Relaxed structures: SrMgAl3

In SrMgAl3, every Sr atom was replaced by Ba or Eu. Each began in the structure of SrMgAl3, and the atoms and the lattice relaxed within its symmetry.

SrMgAl3 (I-4m2), relaxed in PBEsol (our DFT code):
{"group": "I-4m2", "cell": {"a": 4.436, "c": 11.718}, "sites": [["Al", "2c", 0, 0.5, 0.25], ["Al", "4e", 0, 0, 0.3895], ["Mg", "2d", 0, 0.5, 0.75], ["Sr", "2a", 0, 0, 0]]}

SrMgAl3 (I-4m2), relaxed in LDA (Quantum ESPRESSO):
{"group": "I-4m2", "cell": {"a": 4.385, "c": 11.582}, "sites": [["Al", "2c", 0, 0.5, 0.25], ["Al", "4e", 0, 0, 0.3895], ["Mg", "2d", 0, 0.5, 0.75], ["Sr", "2a", 0, 0, 0]]}

SrMgAl3 (I-4m2), relaxed in HISS (our DFT code):
{"group": "I-4m2", "cell": {"a": 4.468, "c": 11.768}, "sites": [["Al", "2c", 0, 0.5, 0.25], ["Al", "4e", 0, 0, 0.3892], ["Mg", "2d", 0, 0.5, 0.75], ["Sr", "2a", 0, 0, 0]]}

SrMgAl3 (I-4m2), relaxed in HSE06 (our DFT code):
{"group": "I-4m2", "cell": {"a": 4.473, "c": 11.779}, "sites": [["Al", "2c", 0, 0.5, 0.25], ["Al", "4e", 0, 0, 0.3892], ["Mg", "2d", 0, 0.5, 0.75], ["Sr", "2a", 0, 0, 0]]}

BaMgAl3 (I-4m2), relaxed in PBEsol (our DFT code):
{"group": "I-4m2", "cell": {"a": 4.571, "c": 11.695}, "sites": [["Al", "2c", 0, 0.5, 0.25], ["Al", "4e", 0, 0, 0.3865], ["Ba", "2a", 0, 0, 0], ["Mg", "2d", 0, 0.5, 0.75]]}

BaMgAl3 (I-4m2), relaxed in LDA (Quantum ESPRESSO):
{"group": "I-4m2", "cell": {"a": 4.528, "c": 11.563}, "sites": [["Al", "2c", 0, 0.5, 0.25], ["Al", "4e", 0, 0, 0.3863], ["Ba", "2a", 0, 0, 0], ["Mg", "2d", 0, 0.5, 0.75]]}

BaMgAl3 (I-4m2), relaxed in HISS (our DFT code):
{"group": "I-4m2", "cell": {"a": 4.602, "c": 11.799}, "sites": [["Al", "2c", 0, 0.5, 0.25], ["Al", "4e", 0, 0, 0.3864], ["Ba", "2a", 0, 0, 0], ["Mg", "2d", 0, 0.5, 0.75]]}

BaMgAl3 (I-4m2), relaxed in HSE06 (our DFT code):
{"group": "I-4m2", "cell": {"a": 4.609, "c": 11.796}, "sites": [["Al", "2c", 0, 0.5, 0.25], ["Al", "4e", 0, 0, 0.3862], ["Ba", "2a", 0, 0, 0], ["Mg", "2d", 0, 0.5, 0.75]]}

EuMgAl3 (I-4m2), spin-polarized, relaxed in r2SCAN (VASP):
{"group": "I-4m2", "cell": {"a": 4.369, "c": 11.66}, "sites": [["Al", "2c", 0, 0.5, 0.25], ["Al", "4e", 0, 0, 0.3908], ["Eu", "2a", 0, 0, 0], ["Mg", "2d", 0, 0.5, 0.75]]}

EuMgAl3 (I-4m2), spin-polarized, relaxed in HISS (our DFT code):
{"group": "I-4m2", "cell": {"a": 4.422, "c": 11.709}, "sites": [["Al", "2c", 0, 0.5, 0.25], ["Al", "4e", 0, 0, 0.39], ["Eu", "2a", 0, 0, 0], ["Mg", "2d", 0, 0.5, 0.75]]}

EuMgAl3 (I-4m2), spin-polarized, relaxed in HSE06 (our DFT code):
{"group": "I-4m2", "cell": {"a": 4.423, "c": 11.72}, "sites": [["Al", "2c", 0, 0.5, 0.25], ["Al", "4e", 0, 0, 0.3901], ["Eu", "2a", 0, 0, 0], ["Mg", "2d", 0, 0.5, 0.75]]}
